Crystal record: Pd2Cd5Ag (Cmmm)

Pd2Cd5Ag was modelled from PdAu3 (I4/mmm) by replacing 83.3% of the Au by Cd in an ordered pattern, then replacing Au by Ag.

The geometry is from r2SCAN (our DFT code, 500 eV cutoff) under symmetry constraints. Values from the hybrid HSE06 (our DFT code), PBEsol (our DFT code) and the machine-learned potential PET-OMat-S follow a separate relaxation.

Computing times, on virtual CPUs of a shared AMD EPYC server
Method | k-points | One run
r2SCAN (our DFT code) | 8×8×7 | 90 s on 1 CPU
r2SCAN (VASP) | 8×8×7 | not given
PBEsol (our DFT code) | 8×8×7 | 67 s on 1 CPU
r2SCAN+SOC (our DFT code) | 8×8×7 | 2 min on 2 CPUs
HSE06 (our DFT code) | 7×7×6 | 51 s on 8 CPUs
PET-OMat-S | n/a | under 1 s on 1 CPU
One run is the wall time to compute the 8-atom cell from scratch, at fixed geometry with those k-points, plus any analysis of its bands, orbitals and charges, which differs between methods.

HSE06 tends to make a metal's bands too wide and its moments too large, so a GGA is often nearer to measurement. The density of states is a broadened average over interpolated bands, and can be 20% or more from the value at the Fermi level itself.

data_Pd2Cd5Ag
_symmetry_space_group_name_H-M 'Cmmm'
_symmetry_Int_Tables_number 65
_cell_length_a 6.051
_cell_length_b 7.875
_cell_length_c 6.091
_cell_angle_alpha 90
_cell_angle_beta 90
_cell_angle_gamma 90
loop_
_atom_site_label
_atom_site_fract_x
_atom_site_fract_y
_atom_site_fract_z
Pd1 0 0 0
Pd2 0 0.5 0.5
Ag1 0 0.5 0
Cd1 0 0 0.5
Cd2 0.25 0.25 0.2452

Property | r2SCAN | HSE06 | PBEsol | PET-OMat-S
Formation energy (eV/atom) | −0.249 | −0.323 | −0.238 | −0.220
Volume per atom (Å³) | 18.14 | 18.44 | 17.62 | 18.91
Bulk modulus (GPa) | n/a | n/a | 110 | 80
Density of states at E_F (states/eV per atom) | 0.30 | 0.28 | 0.32 | n/a
Highest phonon at Γ (cm⁻¹) | 171 | 166 | 177 | 162

It has no band gap in r2SCAN. It has none in HSE06 either.

At 0 K, r2SCAN finds no imaginary vibration at the zone centre.